MgBeGe2P4 (I-4)

MgBeGe2P4 was modelled from MgBeSi2P4 (I-4) by replacing Si by Ge.

We optimised the atoms and lattice with plane-wave r2SCAN in VASP, keeping the symmetry. For comparison we relaxed it with the hybrid HSE06 (VASP), PBEsol (VASP) and the machine-learned potential PET-OMat-S.

Computing times, on virtual CPUs of a shared Intel Xeon server
Method | k-points | One run
r2SCAN (VASP) | 6×6×6 | not given
PBEsol (VASP) | 6×6×6 | not given
GLLB-SC (GPAW) | 6×6×6 | 75 s on 2 CPUs
MS0 (VASP) | 6×6×6 | not given
PBEsol0 (VASP) | 3×3×3 | not given
HSE06 (VASP) | 3×3×3 | not given
PET-OMat-S | n/a | under 1 s on 1 CPU
One run is the wall time to compute the 8-atom cell from scratch, at fixed geometry with those k-points, plus any analysis of its bands, orbitals and charges, which differs between methods. Semilocal runs correct the energies, forces and stresses of PBEsol0 (VASP) and HSE06 (VASP) for a coarse k-mesh, and a single run's time leaves them out.

The formation energy's elemental references include orthorhombic P. The HSE06 k-mesh is coarse, which can put its gap about 0.05 eV off. A review of the runs doubts the band gap from PBEsol0 (VASP), as the k-points may have missed a band edge, or a crossing of bands.

{"space_group": "I-4 (No. 82)", "abc_angstrom": [5.424, 5.424, 10.708], "angles": [90, 90, 90], "sites": [["Be", "2d", 0.5, 0, 0.25], ["Mg", "2a", 0, 0, 0], ["Ge", "2b", 0, 0, 0.5], ["Ge", "2c", 0, 0.5, 0.25], ["P", "8g", 0.2723, 0.2517, 0.1341]]}

Mg has 4 P at 2.47 Å; Be has 4 P at 2.22 Å; Ge has 4 P at 2.32 to 2.35 Å.

At 0 K, PBEsol finds no imaginary vibration at the zone centre.

Property | r2SCAN | HSE06 | PBEsol | PET-OMat-S
Band gap (eV) | 1.49 | 1.95 | 1.06 | n/a
Formation energy (eV/atom) | −0.323 | −0.309 | −0.240 | −0.263
Volume per atom (Å³) | 19.69 | 19.60 | 19.53 | 20.10
Bulk modulus (GPa) | 81 | n/a | 78 | 71
Harmonic-mean electron mass (m_e) | n/a | 0.436 | n/a | n/a
Harmonic-mean hole mass (m_e) | 0.32 | 0.32 | 0.29 | n/a
Shear modulus (GPa) | 48 | n/a | 43 | 42

In r2SCAN the gap is indirect; the valence edge is mainly P p; the conduction edge is mainly P p and Ge s. Local-orbital PBEsol in the program GPAW disagrees on the harmonic-mean electron mass, giving 0.244 m_e. The hybrid PBEsol0 in the program VASP disagrees on the band gap, giving 2.52 eV.